Relaxed structures: ZrMoPt4Si6

A uniaxial stress strained ZrMoPt4Si6 along [001]. Positive strain is tensile. Indices refer to the conventional cell of the ordered crystal (Pm). The atoms and the rest of the lattice relaxed, so that the only stress is the imposed one.

ZrMoPt4Si6 (Pm), -1.5% uniaxial strain along [001], relaxed in PBEsol (VASP):
{"group": "Pm", "cell": {"a": 5.514, "b": 3.576, "c": 9.213, "beta": 90.17}, "sites": [["Mo", "1a", 0.999, 0, 0.3903], ["Pt", "1a", 0.4979, 0, 0.2791], ["Pt", "1a", 0, 0, 0.7213], ["Pt", "1b", 0.0091, 0.5, 0.9713], ["Pt", "1b", 0.5076, 0.5, 0.0369], ["Si", "1a", 0.3466, 0, 0.8848], ["Si", "1a", 0.8461, 0, 0.1225], ["Si", "1b", 0.1411, 0.5, 0.5655], ["Si", "1b", 0.1901, 0.5, 0.2243], ["Si", "1b", 0.6766, 0.5, 0.4173], ["Si", "1b", 0.6882, 0.5, 0.7885], ["Zr", "1a", 0.5005, 0, 0.5983]]}

ZrMoPt4Si6 (Pm), -0.75% uniaxial strain along [001], relaxed in PBEsol (VASP):
{"group": "Pm", "cell": {"a": 5.508, "b": 3.563, "c": 9.283, "beta": 90.15}, "sites": [["Mo", "1a", 0.9991, 0, 0.3899], ["Pt", "1a", 0.0007, 0, 0.7211], ["Pt", "1a", 0.4982, 0, 0.2793], ["Pt", "1b", 0.0088, 0.5, 0.9716], ["Pt", "1b", 0.5073, 0.5, 0.0368], ["Si", "1a", 0.3469, 0, 0.8841], ["Si", "1a", 0.8455, 0, 0.123], ["Si", "1b", 0.1405, 0.5, 0.5648], ["Si", "1b", 0.1902, 0.5, 0.2238], ["Si", "1b", 0.676, 0.5, 0.4175], ["Si", "1b", 0.6882, 0.5, 0.7893], ["Zr", "1a", 0.5013, 0, 0.5986]]}

ZrMoPt4Si6 (Pm), +0.75% uniaxial strain along [001], relaxed in PBEsol (VASP):
{"group": "Pm", "cell": {"a": 5.498, "b": 3.537, "c": 9.424, "beta": 90.1}, "sites": [["Mo", "1a", 0.9993, 0, 0.3892], ["Pt", "1a", 0.0022, 0, 0.7209], ["Pt", "1a", 0.4987, 0, 0.2795], ["Pt", "1b", 0.0083, 0.5, 0.9725], ["Pt", "1b", 0.5066, 0.5, 0.0365], ["Si", "1a", 0.347, 0, 0.8829], ["Si", "1a", 0.8444, 0, 0.124], ["Si", "1b", 0.1393, 0.5, 0.5636], ["Si", "1b", 0.1904, 0.5, 0.2228], ["Si", "1b", 0.6748, 0.5, 0.418], ["Si", "1b", 0.6885, 0.5, 0.7908], ["Zr", "1a", 0.5029, 0, 0.5994]]}

ZrMoPt4Si6 (Pm), +1.5% uniaxial strain along [001], relaxed in PBEsol (VASP):
{"group": "Pm", "cell": {"a": 5.493, "b": 3.524, "c": 9.494, "beta": 90.07}, "sites": [["Mo", "1a", 0.9995, 0, 0.3887], ["Pt", "1a", 0.0029, 0, 0.7209], ["Pt", "1a", 0.4991, 0, 0.2796], ["Pt", "1b", 0.0081, 0.5, 0.9729], ["Pt", "1b", 0.5063, 0.5, 0.0363], ["Si", "1a", 0.347, 0, 0.8824], ["Si", "1a", 0.8438, 0, 0.1245], ["Si", "1b", 0.1387, 0.5, 0.5631], ["Si", "1b", 0.1906, 0.5, 0.2223], ["Si", "1b", 0.6742, 0.5, 0.4182], ["Si", "1b", 0.6888, 0.5, 0.7915], ["Zr", "1a", 0.5037, 0, 0.5997]]}

ZrMoPt4Si6 (Pm), +1.5% uniaxial strain along [001], other dimensions held, relaxed in PBEsol (VASP):
{"group": "Pm", "cell": {"a": 5.503, "b": 3.551, "c": 9.494, "beta": 90.13}, "sites": [["Mo", "1a", 0.9997, 0, 0.3889], ["Pt", "1a", 0.003, 0, 0.7209], ["Pt", "1a", 0.4994, 0, 0.2794], ["Pt", "1b", 0.0071, 0.5, 0.9732], ["Pt", "1b", 0.5053, 0.5, 0.036], ["Si", "1a", 0.3469, 0, 0.883], ["Si", "1a", 0.844, 0, 0.1242], ["Si", "1b", 0.1382, 0.5, 0.5636], ["Si", "1b", 0.1917, 0.5, 0.2229], ["Si", "1b", 0.6743, 0.5, 0.4177], ["Si", "1b", 0.6896, 0.5, 0.7911], ["Zr", "1a", 0.5035, 0, 0.5992]]}
